Tetragonal Ca2Zn11CuGe4 from first principles

This crystal was modelled from CaCu6Si2 (P4/mmm) by replacing Si by Ge, then replacing 91.7% of the Cu by Zn in an ordered pattern.

How was it computed?
The DFT code relaxed the cell in r2SCAN, with the DFT code's soft PAW datasets, plane waves to 500 eV, Gaussian smearing of 0.1 eV. A copy was also relaxed with the hybrid HSE06, PBEsol and the machine-learned potential PET-OMat-S.

Computing times, on virtual CPUs of a shared AMD EPYC server
Method | k-points | One run
r2SCAN | 5×5×5 | 1.9 min on 1 CPU
PBEsol | 5×5×5 | 61 s on 1 CPU
r2SCAN (second run) | 5×5×5 | 72 s on 1 CPU
HSE06 | 5×5×5 | 1.7 min on 12 CPUs
PET-OMat-S | n/a | under 1 s on 1 CPU
One run is the wall time to compute the 18-atom cell from scratch, at fixed geometry with those k-points, plus any analysis of its bands, orbitals and charges, which differs between methods.

HSE06 tends to make a metal's bands too wide and its moments too large, so a GGA is often nearer to measurement. The density of states is a broadened average over interpolated bands, and can be 20% or more from the value at the Fermi level itself.

Where are the atoms?
Tetragonal, I4/mmm (No. 139), with a = 5.708 Å, c = 18.396 Å
Ge 8g (0, 1/2, 0.1796)
Ca 4e (0, 0, 0.2482)
Zn 2a (0, 0, 0), 4c (0, 1/2, 0), 16m (0.256, 0.256, 0.0948)
Cu 2b (0, 0, 1/2)

What is known of its stability?
At 0 K, PBEsol finds no imaginary vibration at the zone centre. Its r2SCAN energy of mixing from CaCu6Ge2 and CaZn6Ge2 in the P4/mmm structure is −19 meV/atom.

What does the calculation predict?
Property | Method and value
Formation energy (eV/atom) | r2SCAN gives −0.191, HSE06 gives −0.179, PBEsol gives −0.189, PET-OMat-S gives −0.173
Volume per atom (Å³) | r2SCAN gives 16.65, HSE06 gives 17.26, PBEsol gives 16.35, PET-OMat-S gives 17.35
Bulk modulus (GPa) | PBEsol gives 79, PET-OMat-S gives 65
Density of states within 0.4 eV of E_F (states/eV per atom) | r2SCAN gives 0.21, HSE06 gives 0.19, PBEsol gives 0.23

It has no band gap in r2SCAN, and the states at the Fermi level are mainly Ge p and Zn p. It has none in HSE06 either.